Relaxed structures: SiO2

A uniaxial stress strained SiO2 along [001]. Positive strain is tensile. The atoms and the rest of the lattice relaxed, so that the only stress is the imposed one.

SiO2 (C2221), relaxed in optB88-vdW (CP2K):
{"group": "C222_1", "cell": {"a": 4.823, "b": 8.748, "c": 8.109}, "sites": [["O", "4a", 0.2352, 0, 0.5], ["O", "4b", 0, 0.1486, 0.75], ["O", "8c", 0.143, 0.2107, 0.059], ["Si", "8c", 0.1105, 0.1626, 0.5632]]}

SiO2 (C2221), +1.5% uniaxial strain along [001], relaxed in r2SCAN (our DFT code):
{"group": "C222_1", "cell": {"a": 4.963, "b": 8.777, "c": 8.334}, "sites": [["O", "4a", 0.1768, 0, 0.5], ["O", "4b", 0, 0.1553, 0.75], ["O", "8c", 0.1825, 0.2148, 0.0412], ["Si", "8c", 0.0762, 0.1641, 0.5632]]}

SiO2 (C2221), +1.5% uniaxial strain along [001], relaxed in PBEsol (our DFT code):
{"group": "C222_1", "cell": {"a": 5.018, "b": 8.793, "c": 8.447}, "sites": [["O", "4a", 0.1604, 0, 0.5], ["O", "4b", 0, 0.1569, 0.75], ["O", "8c", 0.2034, 0.2126, 0.0343], ["Si", "8c", 0.0615, 0.1646, 0.5631]]}

SiO2 (C2221), +1.5% uniaxial strain along [001], relaxed in r2SCAN+D3(BJ) (our DFT code):
{"group": "C222_1", "cell": {"a": 4.877, "b": 8.732, "c": 8.219}, "sites": [["O", "4a", 0.2046, 0, 0.5], ["O", "4b", 0, 0.152, 0.75], ["O", "8c", 0.1626, 0.2131, 0.0496], ["Si", "8c", 0.093, 0.1634, 0.5634]]}

SiO2 (C2221), +3% uniaxial strain along [001], relaxed in r2SCAN+D3(BJ) (our DFT code):
{"group": "C222_1", "cell": {"a": 4.906, "b": 8.687, "c": 8.34}, "sites": [["O", "4a", 0.1906, 0, 0.5], ["O", "4b", 0, 0.1533, 0.75], ["O", "8c", 0.1832, 0.2099, 0.0426], ["Si", "8c", 0.0792, 0.1637, 0.5637]]}

SiO2 (C2221), +3% uniaxial strain along [001], relaxed in optB88-vdW (CP2K):
{"group": "C222_1", "cell": {"a": 4.879, "b": 8.684, "c": 8.356}, "sites": [["O", "4a", 0.2089, 0, 0.5], ["O", "4b", 0, 0.1521, 0.75], ["O", "8c", 0.1749, 0.2066, 0.0479], ["Si", "8c", 0.0872, 0.1633, 0.564]]}

SiO2 (C2221), +4.5% uniaxial strain along [001], relaxed in r2SCAN (our DFT code) (doubtful: the cell's symmetry or starting geometry may have kept it from a lower structure):
{"group": "C222_1", "cell": {"a": 5.03, "b": 8.718, "c": 8.58}, "sites": [["O", "4a", 0.0855, 0, 0.5], ["O", "4b", 0, 0.1667, 0.75], ["O", "8c", 0.2048, 0.2935, 0.4993], ["Si", "8c", 0.0011, 0.1667, 0.9368]]}

SiO2 (C2221), +4.5% uniaxial strain along [001], relaxed in PBEsol (our DFT code):
{"group": "C222_1", "cell": {"a": 5.038, "b": 8.726, "c": 8.697}, "sites": [["O", "4a", 0.0884, 0, 0], ["O", "4b", 0, 0.1666, 0.25], ["O", "8c", 0.2067, 0.2939, 0.0003], ["Si", "8c", 0.0004, 0.1667, 0.0641]]}

SiO2 (C2221), +4.5% uniaxial strain along [001], relaxed in r2SCAN+D3(BJ) (our DFT code) (doubtful: the cell's symmetry or starting geometry may have kept it from a lower structure):
{"group": "C222_1", "cell": {"a": 4.923, "b": 8.724, "c": 8.461}, "sites": [["O", "4a", 0.0198, 0, 0.5], ["O", "4b", 0, 0.1777, 0.75], ["O", "8c", 0.1321, 0.2931, 0.4725], ["Si", "8c", 0.0534, 0.1686, 0.9365]]}

SiO2 (C2221), +4.5% uniaxial strain along [001], relaxed in optB88-vdW (CP2K) (doubtful: the cell's symmetry or starting geometry may have kept it from a lower structure):
{"group": "C222_1", "cell": {"a": 4.91, "b": 8.751, "c": 8.477}, "sites": [["O", "4a", 0.0143, 0, 0.5], ["O", "4b", 0, 0.1802, 0.75], ["O", "8c", 0.1178, 0.2951, 0.4682], ["Si", "8c", 0.0621, 0.169, 0.9364]]}

SiO2 (C2221), +4.5% uniaxial strain along [001], other dimensions held, relaxed in r2SCAN (our DFT code) (doubtful: the cell's symmetry or starting geometry may have kept it from a lower structure):
{"group": "C222_1", "cell": {"a": 4.934, "b": 8.818, "c": 8.58}, "sites": [["O", "4a", 0.0365, 0, 0.5], ["O", "4b", 0, 0.1716, 0.75], ["O", "8c", 0.1549, 0.2914, 0.481], ["Si", "8c", 0.0366, 0.1669, 0.9362]]}

SiO2 (C2221), +4.5% uniaxial strain along [001], other dimensions held, relaxed in PBEsol (our DFT code):
{"group": "C222_1", "cell": {"a": 4.99, "b": 8.841, "c": 8.697}, "sites": [["O", "4a", 0.068, 0, 0.5], ["O", "4b", 0, 0.1668, 0.75], ["O", "8c", 0.1882, 0.292, 0.4934], ["Si", "8c", 0.0124, 0.166, 0.9359]]}

SiO2 (C2221), +4.5% uniaxial strain along [001], other dimensions held, relaxed in r2SCAN+D3(BJ) (our DFT code) (doubtful: the cell's symmetry or starting geometry may have kept it from a lower structure):
{"group": "C222_1", "cell": {"a": 4.853, "b": 8.771, "c": 8.461}, "sites": [["O", "4a", 0.0126, 0, 0.5], ["O", "4b", 0, 0.1772, 0.75], ["O", "8c", 0.1208, 0.2933, 0.4697], ["Si", "8c", 0.0597, 0.1679, 0.9361]]}

SiO2 (C2221), +4.5% uniaxial strain along [001], other dimensions held, relaxed in optB88-vdW (CP2K) (doubtful: the cell's symmetry or starting geometry may have kept it from a lower structure):
{"group": "C222_1", "cell": {"a": 4.827, "b": 8.746, "c": 8.477}, "sites": [["O", "4a", 0.0067, 0, 0.5], ["O", "4b", 0, 0.1811, 0.75], ["O", "8c", 0.1023, 0.296, 0.4641], ["Si", "8c", 0.0707, 0.1688, 0.9357]]}
